Relaxed structures: Y2CN2O2

Biaxial strain was applied to Y2CN2O2 in the (0001) plane. Positive strain is tensile. The atoms and the rest of the lattice relaxed, so that the only stress is the imposed one.

Y2CN2O2 (P-3m1), relaxed in r2SCAN (VASP):
{"group": "P-3m1", "cell": {"a": 3.707, "c": 8.188}, "sites": [["C", "1a", 0, 0, 0], ["N", "2c", 0, 0, 0.1501], ["O", "2d", "1/3", "2/3", 0.6033], ["Y", "2d", "1/3", "2/3", 0.3225]]}

Y2CN2O2 (P-3m1), -3% biaxial strain in the (0001) plane, relaxed in r2SCAN (VASP):
{"group": "P-3m1", "cell": {"a": 3.595, "c": 8.372}, "sites": [["C", "1a", 0, 0, 0], ["N", "2c", 0, 0, 0.1466], ["O", "2d", "1/3", "2/3", 0.6023], ["Y", "2d", "1/3", "2/3", 0.3201]]}

Y2CN2O2 (P-3m1), -3% biaxial strain in the (0001) plane, relaxed in PBEsol (VASP):
{"group": "P-3m1", "cell": {"a": 3.575, "c": 8.313}, "sites": [["C", "1a", 0, 0, 0], ["N", "2c", 0, 0, 0.1483], ["O", "2d", "1/3", "2/3", 0.6016], ["Y", "2d", "1/3", "2/3", 0.3208]]}

Y2CN2O2 (P-3m1), -1.5% biaxial strain in the (0001) plane, relaxed in r2SCAN (VASP):
{"group": "P-3m1", "cell": {"a": 3.651, "c": 8.278}, "sites": [["C", "1a", 0, 0, 0], ["N", "2c", 0, 0, 0.1484], ["O", "2d", "1/3", "2/3", 0.6028], ["Y", "2d", "1/3", "2/3", 0.3215]]}

Y2CN2O2 (P-3m1), -1.5% biaxial strain in the (0001) plane, relaxed in PBEsol (VASP):
{"group": "P-3m1", "cell": {"a": 3.63, "c": 8.218}, "sites": [["C", "1a", 0, 0, 0], ["N", "2c", 0, 0, 0.1501], ["O", "2d", "1/3", "2/3", 0.6022], ["Y", "2d", "1/3", "2/3", 0.322]]}

Y2CN2O2 (P-3m1), +1.5% biaxial strain in the (0001) plane, relaxed in r2SCAN (VASP):
{"group": "P-3m1", "cell": {"a": 3.762, "c": 8.101}, "sites": [["C", "1a", 0, 0, 0], ["N", "2c", 0, 0, 0.1519], ["O", "2d", "1/3", "2/3", 0.6038], ["Y", "2d", "1/3", "2/3", 0.3234]]}

Y2CN2O2 (P-3m1), +1.5% biaxial strain in the (0001) plane, relaxed in PBEsol (VASP):
{"group": "P-3m1", "cell": {"a": 3.741, "c": 8.04}, "sites": [["C", "1a", 0, 0, 0], ["N", "2c", 0, 0, 0.1536], ["O", "2d", "1/3", "2/3", 0.6036], ["Y", "2d", "1/3", "2/3", 0.3238]]}

Y2CN2O2 (P-3m1), +3% biaxial strain in the (0001) plane, relaxed in r2SCAN (VASP):
{"group": "P-3m1", "cell": {"a": 3.818, "c": 8.016}, "sites": [["C", "1a", 0, 0, 0], ["N", "2c", 0, 0, 0.1536], ["O", "2d", "1/3", "2/3", 0.6042], ["Y", "2d", "1/3", "2/3", 0.3241]]}

Y2CN2O2 (P-3m1), +3% biaxial strain in the (0001) plane, relaxed in PBEsol (VASP):
{"group": "P-3m1", "cell": {"a": 3.796, "c": 7.954}, "sites": [["C", "1a", 0, 0, 0], ["N", "2c", 0, 0, 0.1554], ["O", "2d", "1/3", "2/3", 0.6042], ["Y", "2d", "1/3", "2/3", 0.3245]]}

Y2CN2O2 (P-3m1), +3% biaxial strain in the (0001) plane, other dimensions held, relaxed in r2SCAN (VASP):
{"group": "P-3m1", "cell": {"a": 3.818, "c": 8.188}, "sites": [["C", "1a", 0, 0, 0], ["N", "2c", 0, 0, 0.1507], ["O", "2d", "1/3", "2/3", 0.6033], ["Y", "2d", "1/3", "2/3", 0.3247]]}

Y2CN2O2 (P-3m1), +3% biaxial strain in the (0001) plane, other dimensions held, relaxed in PBEsol (VASP):
{"group": "P-3m1", "cell": {"a": 3.796, "c": 8.128}, "sites": [["C", "1a", 0, 0, 0], ["N", "2c", 0, 0, 0.1524], ["O", "2d", "1/3", "2/3", 0.6031], ["Y", "2d", "1/3", "2/3", 0.3252]]}
